Relaxed structures: Fe3CoNi

The outermost plane of Fe on both faces of a (11-20) film of Fe3CoNi was replaced by Al, Mn or Ru. The film has 30 atoms in its cell. They relaxed, at the in-plane lattice that an earlier step gave it.

A (11-20) film of Fe3CoNi, about 7 Å thick, spin-polarized, not the ground state, relaxed in PBEsol:
30
Lattice="10.2685 0.0002 0 -0.5877 4.2138 0 0 0 19.1417" pbc="T T F"
Fe -0.256 1.846 6.382
Fe 1.507 3.998 6.404
Fe 5.743 2.985 6.473
Ni 3.918 1.388 6.612
Co 8.16 0.304 6.679
Fe 1.795 1.867 7.617
Fe -0.537 3.976 7.608
Fe 6.017 0.894 7.677
Co 7.884 2.405 7.654
Ni 3.608 3.497 7.675
Fe 10.001 1.881 8.92
Fe 5.746 2.997 8.919
Fe 1.503 3.982 8.924
Co 8.183 0.297 9
Ni 3.907 1.394 8.996
Co 7.889 2.404 10.142
Ni 3.613 3.501 10.146
Fe 6.04 0.89 10.223
Fe 1.797 1.876 10.218
Fe 9.707 3.988 10.221
Co 8.178 0.298 11.488
Ni 3.902 1.39 11.467
Fe -0.243 1.869 11.534
Fe 5.723 3.001 11.464
Fe 1.501 3.974 11.524
Co 7.866 2.411 12.463
Ni 3.624 3.495 12.529
Fe 6.037 0.878 12.669
Fe 1.801 1.891 12.737
Fe -0.55 3.953 12.759

A (11-20) film of Fe3CoNi, about 7 Å thick, spin-polarized, not the ground state, relaxed in r2SCAN:
30
Lattice="10.2685 0.0002 0 -0.5877 4.2138 0 0 0 19.1417" pbc="T T F"
Fe -0.231 1.742 6.24
Fe 5.66 3.085 6.276
Fe 1.573 3.942 6.266
Ni 3.898 1.414 6.541
Co 8.135 0.293 6.664
Fe -0.486 3.873 7.509
Fe 5.977 0.995 7.571
Fe 1.8 1.83 7.551
Co 7.863 2.414 7.601
Ni 3.612 3.525 7.625
Fe -0.243 1.796 8.897
Fe 5.728 3.096 8.896
Fe 1.528 3.957 8.904
Co 8.179 0.317 8.982
Ni 3.917 1.432 8.973
Fe 6.022 0.989 10.246
Fe 1.822 1.85 10.238
Co 7.885 2.424 10.16
Ni 3.623 3.539 10.168
Fe -0.536 3.903 10.245
Co 8.157 0.307 11.54
Ni 3.906 1.418 11.517
Fe -0.192 1.766 11.632
Fe 5.684 3.102 11.571
Fe 1.506 3.937 11.591
Co 7.841 2.4 12.477
Ni 3.604 3.521 12.601
Fe 5.954 0.978 12.865
Fe 1.867 1.836 12.876
Fe -0.525 3.849 12.902

A (11-20) film of Fe3CoNi, about 7 Å thick, with Al for the outermost Fe, spin-polarized, relaxed in PBEsol:
30
Lattice="10.2685 0.0002 0 -0.5877 4.2138 0 0 0 19.373" pbc="T T F"
Al 9.866 2.013 6.472
Al 5.709 2.945 6.496
Al 1.648 3.877 6.467
Ni 3.946 1.322 6.695
Co 8.123 0.33 6.755
Fe 1.779 1.75 7.742
Fe -0.55 4.138 7.727
Fe 6.055 0.861 7.801
Co 7.845 2.474 7.806
Ni 3.644 3.418 7.812
Fe 9.965 2.035 9.048
Co 8.202 0.365 9.102
Ni 3.919 1.328 9.103
Fe 5.768 2.97 9.071
Fe 1.527 3.886 9.05
Fe 6.062 0.863 10.302
Fe 1.821 1.779 10.323
Co 7.909 2.472 10.271
Ni 3.625 3.435 10.27
Fe 9.671 4.142 10.325
Co 8.139 0.367 11.567
Ni 3.938 1.311 11.561
Fe -0.256 2.031 11.646
Fe 5.761 2.968 11.572
Fe 1.485 3.857 11.631
Co 7.829 2.437 12.618
Ni 3.652 3.428 12.678
Al 6.003 0.838 12.878
Al 1.942 1.77 12.906
Al 9.572 4.119 12.901

A (11-20) film of Fe3CoNi, about 7 Å thick, with Al for the outermost Fe, spin-polarized, relaxed in r2SCAN:
30
Lattice="10.2685 0.0002 0 -0.5877 4.2138 0 0 0 19.373" pbc="T T F"
Al 9.86 2.022 6.334
Al 5.624 2.979 6.33
Al 1.692 3.806 6.337
Ni 3.931 1.31 6.611
Co 8.126 0.298 6.655
Fe -0.55 4.136 7.617
Fe 6.028 0.89 7.68
Fe 1.808 1.693 7.651
Co 7.813 2.485 7.722
Ni 3.646 3.408 7.763
Fe -0.269 2.03 8.998
Fe 5.775 3.042 9.027
Fe 1.542 3.845 9.008
Co 8.206 0.437 9.058
Ni 3.947 1.332 9.076
Fe 6.069 0.935 10.346
Co 7.912 2.544 10.315
Ni 3.654 3.439 10.297
Fe 1.835 1.738 10.365
Fe -0.563 4.137 10.375
Ni 3.94 1.301 11.61
Co 8.107 0.378 11.651
Fe 5.734 2.997 11.693
Fe 1.514 3.8 11.722
Fe -0.256 2.029 11.756
Co 7.832 2.405 12.718
Ni 3.637 3.417 12.763
Al 5.918 0.873 13.043
Al 1.985 1.699 13.036
Al 9.566 4.129 13.039

A (11-20) film of Fe3CoNi, about 7 Å thick, with Mn for the outermost Fe, spin-polarized, relaxed in PBEsol:
30
Lattice="10.2685 0.0002 0 -0.5877 4.2138 0 0 0 19.373" pbc="T T F"
Mn 9.896 1.962 6.321
Mn 1.622 3.928 6.311
Mn 5.655 2.984 6.366
Ni 3.912 1.358 6.738
Co 8.198 0.207 6.797
Fe 1.761 1.82 7.749
Fe -0.506 4.074 7.745
Fe 6.034 0.896 7.808
Co 7.857 2.384 7.773
Ni 3.617 3.467 7.806
Fe 9.99 1.988 9.014
Fe 5.756 3.009 9.012
Fe 1.528 3.95 9.023
Co 8.206 0.307 9.11
Ni 3.92 1.378 9.107
Co 7.912 2.414 10.263
Ni 3.627 3.485 10.266
Fe 6.049 0.902 10.361
Fe 1.822 1.843 10.35
Fe 9.696 4.095 10.359
Co 8.151 0.277 11.6
Ni 3.911 1.36 11.567
Fe -0.213 1.967 11.628
Fe 5.74 3.003 11.565
Fe 1.467 3.926 11.624
Co 7.904 2.314 12.577
Ni 3.618 3.465 12.635
Mn 5.949 0.877 13.007
Mn 1.915 1.821 13.062
Mn 9.602 4.069 13.052

A (11-20) film of Fe3CoNi, about 7 Å thick, with Mn for the outermost Fe, spin-polarized, relaxed in r2SCAN:
30
Lattice="10.2685 0.0002 0 -0.5877 4.2138 0 0 0 19.373" pbc="T T F"
Mn 5.567 2.965 6.12
Mn 1.702 3.875 6.134
Mn 9.8 2.043 6.16
Co 8.159 0.138 6.626
Ni 3.908 1.342 6.71
Fe -0.506 4.168 7.628
Fe 6.055 0.855 7.67
Fe 1.762 1.777 7.659
Co 7.836 2.405 7.713
Ni 3.645 3.444 7.783
Co 8.229 0.372 9.042
Fe -0.286 2.081 8.986
Fe 5.804 2.993 8.995
Fe 1.544 3.898 8.99
Ni 3.96 1.354 9.092
Co 7.935 2.479 10.331
Ni 3.666 3.461 10.281
Fe 6.098 0.886 10.378
Fe 1.838 1.791 10.383
Fe -0.58 4.188 10.387
Ni 3.939 1.338 11.59
Co 8.13 0.299 11.66
Fe -0.212 2.061 11.745
Fe 5.761 2.962 11.703
Fe 1.468 3.884 11.714
Co 7.865 2.245 12.747
Ni 3.614 3.449 12.663
Mn 1.995 1.768 13.24
Mn 9.506 4.15 13.213
Mn 5.86 0.858 13.253

A (11-20) film of Fe3CoNi, about 7 Å thick, with Ru for the outermost Fe, spin-polarized, relaxed in PBEsol (doubtful):
30
Lattice="10.2685 0.0002 0 -0.5877 4.2138 0 0 0 19.373" pbc="T T F"
Co 8.165 0.387 6.729
Ni 3.899 1.315 6.685
Ru -0.283 2.074 6.658
Ru 5.762 2.946 6.673
Ru 1.525 3.839 6.652
Fe 6.046 0.835 7.752
Fe 1.782 1.725 7.802
Co 7.869 2.502 7.793
Ni 3.64 3.398 7.819
Fe -0.584 4.189 7.754
Co 8.175 0.398 9.083
Ni 3.927 1.276 9.094
Fe 9.968 2.06 9.067
Fe 5.763 2.954 9.074
Fe 1.522 3.813 9.072
Fe 6.057 0.847 10.299
Fe 1.816 1.706 10.301
Co 7.881 2.504 10.29
Ni 3.634 3.383 10.279
Fe 9.675 4.167 10.306
Co 8.163 0.395 11.58
Ni 3.934 1.291 11.554
Fe -0.29 2.082 11.619
Fe 5.753 2.942 11.621
Fe 1.488 3.832 11.571
Co 7.872 2.494 12.644
Ru 6.056 0.839 12.7
Ru 1.819 1.732 12.721
Ni 3.605 3.422 12.688
Ru -0.577 4.181 12.715

A (11-20) film of Fe3CoNi, about 7 Å thick, with Ru for the outermost Fe, spin-polarized, relaxed in r2SCAN (doubtful):
30
Lattice="10.2685 0.0002 0 -0.5877 4.2138 0 0 0 19.373" pbc="T T F"
Ru -0.181 1.786 6.204
Ru 1.498 3.976 6.248
Ru 5.689 3.092 6.345
Ni 3.895 1.408 6.633
Co 8.229 0.296 6.743
Fe -0.494 3.88 7.642
Fe 5.986 0.977 7.681
Fe 1.796 1.857 7.653
Co 7.888 2.391 7.706
Ni 3.587 3.532 7.754
Fe 10.011 1.785 9.014
Fe 5.708 3.075 9.012
Fe 1.516 3.952 9.031
Co 8.151 0.272 9.106
Ni 3.898 1.433 9.063
Fe 1.81 1.845 10.342
Co 7.858 2.379 10.267
Ni 3.604 3.54 10.31
Fe 6.002 0.968 10.361
Fe 9.717 3.892 10.359
Ni 3.881 1.425 11.619
Co 8.182 0.284 11.667
Fe -0.2 1.773 11.731
Fe 5.693 3.084 11.692
Fe 1.502 3.964 11.72
Co 7.936 2.403 12.63
Ni 3.601 3.515 12.74
Ru 5.983 0.985 13.028
Ru 1.792 1.869 13.125
Ru -0.475 3.893 13.169
